Relaxed structures: GaP

In GaP, one P atom in 16 was replaced by S, Ge or As. All runs used one cell of 32 atoms, in which the atoms and the lattice relaxed.

S substituting for P in GaP (F-43m), 1 in 16, relaxed in PBE (Quantum ESPRESSO):
{"group": "I-43m", "cell": {"a": 11.059}, "sites": [["Ga", "8c", 0.1294, 0.1294, 0.8706], ["Ga", "24g", 0.1245, 0.3751, 0.6249], ["P", "6b", 0, 0, 0.5], ["P", "24g", 0.001, 0.2501, 0.2501], ["S", "2a", 0, 0, 0]]}

Ge substituting for P in GaP (F-43m), 1 in 16, relaxed in PBE (Quantum ESPRESSO):
{"group": "I-43m", "cell": {"a": 11.053}, "sites": [["Ga", "8c", 0.127, 0.127, 0.873], ["Ga", "24g", 0.1243, 0.1243, 0.3746], ["Ge", "2a", 0, 0, 0], ["P", "6b", 0, 0, 0.5], ["P", "24g", 0.0005, 0.2512, 0.7488]]}

As substituting for P in GaP (F-43m), 1 in 16, relaxed in PBE (Quantum ESPRESSO):
{"group": "I-43m", "cell": {"a": 11.049}, "sites": [["As", "2a", 0, 0, 0], ["Ga", "8c", 0.1284, 0.1284, 0.8716], ["Ga", "24g", 0.1245, 0.1245, 0.3751], ["P", "6b", 0, 0, 0.5], ["P", "24g", 0, 0.251, 0.251]]}
